Relaxed structures: MgCd4S5

In MgCd4S5, one S atom in 15 (site 2 of 3) was replaced by P, Se or I. All runs used one cell of 30 atoms, in which the atoms and the lattice relaxed.

MgCd4S5 (I-4m2), relaxed in r2SCAN:
{"group": "I-4m2", "cell": {"a": 4.129, "c": 29.113}, "sites": [["Cd", "4e", 0, 0, 0.199], ["Cd", "4e", 0, 0, 0.4029], ["Mg", "2a", 0, 0, 0], ["S", "2d", 0, 0.5, 0.75], ["S", "4f", 0, 0.5, 0.1481], ["S", "4f", 0, 0.5, 0.5459]]}

P substituting for S (site 2 of 3) in MgCd4S5 (I-4m2), 1 in 15, relaxed in r2SCAN:
{"group": "F222", "cell": {"a": 5.799, "b": 17.427, "c": 29.495}, "sites": [["Cd", "8h", 0.25, 0.25, 0.1538], ["Cd", "8h", 0.25, 0.25, 0.5509], ["Cd", "16k", 0.2449, 0.0813, 0.0512], ["Cd", "16k", 0.2486, 0.0839, 0.8471], ["Mg", "4d", 0.25, 0.25, 0.75], ["Mg", "8i", 0.25, 0.0829, 0.25], ["P", "4a", 0, 0, 0], ["S", "8f", 0, 0.1663, 0.5], ["S", "8g", 0, 0, 0.204], ["S", "8g", 0, 0, 0.3971], ["S", "16k", 0.0005, 0.1664, 0.7044], ["S", "16k", 0.0013, 0.1678, 0.1023]]}

P substituting for S (site 2 of 3) in MgCd4S5 (I-4m2), 1 in 15, relaxed in PBEsol:
{"group": "F222", "cell": {"a": 5.765, "b": 17.306, "c": 29.183}, "sites": [["Cd", "8h", 0.25, 0.25, 0.1533], ["Cd", "8h", 0.25, 0.25, 0.5507], ["Cd", "16k", 0.2457, 0.0813, 0.0508], ["Cd", "16k", 0.2484, 0.0839, 0.8477], ["Mg", "4d", 0.25, 0.25, 0.75], ["Mg", "8i", 0.25, 0.0828, 0.25], ["P", "4a", 0, 0, 0], ["S", "8f", 0, 0.1665, 0.5], ["S", "8g", 0, 0, 0.2033], ["S", "8g", 0, 0, 0.3975], ["S", "16k", 0.0006, 0.1664, 0.7036], ["S", "16k", 0.0017, 0.1677, 0.1019]]}

Se substituting for S (site 2 of 3) in MgCd4S5 (I-4m2), 1 in 15, relaxed in r2SCAN:
{"group": "F222", "cell": {"a": 5.857, "b": 17.57, "c": 29.186}, "sites": [["Cd", "8h", 0.25, 0.25, 0.0512], ["Cd", "8h", 0.25, 0.25, 0.654], ["Cd", "16k", 0.2422, 0.086, 0.9472], ["Cd", "16k", 0.2481, 0.0835, 0.3465], ["Mg", "4c", 0.25, 0.25, 0.25], ["Mg", "8i", 0.25, 0.0832, 0.75], ["S", "8f", 0, 0.168, 0], ["S", "8g", 0, 0, 0.1033], ["S", "8g", 0, 0, 0.2956], ["S", "16k", 0.0003, 0.1677, 0.3972], ["S", "16k", 0.0005, 0.1664, 0.2045], ["Se", "4b", 0, 0, 0.5]]}

Se substituting for S (site 2 of 3) in MgCd4S5 (I-4m2), 1 in 15, relaxed in PBEsol:
{"group": "F222", "cell": {"a": 5.817, "b": 17.449, "c": 28.916}, "sites": [["Cd", "8h", 0.25, 0.25, 0.1535], ["Cd", "8h", 0.25, 0.25, 0.5511], ["Cd", "16k", 0.2421, 0.086, 0.4473], ["Cd", "16k", 0.248, 0.0835, 0.847], ["Mg", "4d", 0.25, 0.25, 0.75], ["Mg", "8i", 0.25, 0.0832, 0.25], ["S", "8f", 0, 0.168, 0.5], ["S", "8g", 0, 0, 0.2037], ["S", "8g", 0, 0, 0.397], ["S", "16k", 0.0003, 0.1677, 0.8975], ["S", "16k", 0.0006, 0.1664, 0.7038], ["Se", "4a", 0, 0, 0]]}

I substituting for S (site 2 of 3) in MgCd4S5 (I-4m2), 1 in 15, relaxed in r2SCAN:
{"group": "F222", "cell": {"a": 5.919, "b": 17.724, "c": 29.494}, "sites": [["Cd", "8h", 0.25, 0.25, 0.1561], ["Cd", "8h", 0.25, 0.25, 0.5517], ["Cd", "16k", 0.2132, 0.097, 0.4396], ["Cd", "16k", 0.2451, 0.0838, 0.8443], ["I", "4a", 0, 0, 0], ["Mg", "4d", 0.25, 0.25, 0.75], ["Mg", "8i", 0.25, 0.0834, 0.25], ["S", "8f", 0, 0.1691, 0.5], ["S", "8g", 0, 0, 0.2056], ["S", "8g", 0, 0, 0.3939], ["S", "16k", 0.0005, 0.1663, 0.7054], ["S", "16k", 0.0043, 0.1692, 0.8952]]}

I substituting for S (site 2 of 3) in MgCd4S5 (I-4m2), 1 in 15, relaxed in PBEsol:
{"group": "F222", "cell": {"a": 5.878, "b": 17.595, "c": 29.197}, "sites": [["Cd", "8h", 0.25, 0.25, 0.1555], ["Cd", "8h", 0.25, 0.25, 0.5515], ["Cd", "16k", 0.215, 0.0963, 0.4401], ["Cd", "16k", 0.2452, 0.0837, 0.8448], ["I", "4a", 0, 0, 0], ["Mg", "4d", 0.25, 0.25, 0.75], ["Mg", "8i", 0.25, 0.0835, 0.25], ["S", "8f", 0, 0.169, 0.5], ["S", "8g", 0, 0, 0.2049], ["S", "8g", 0, 0, 0.3943], ["S", "16k", 0.0006, 0.1663, 0.7046], ["S", "16k", 0.0044, 0.1692, 0.8956]]}
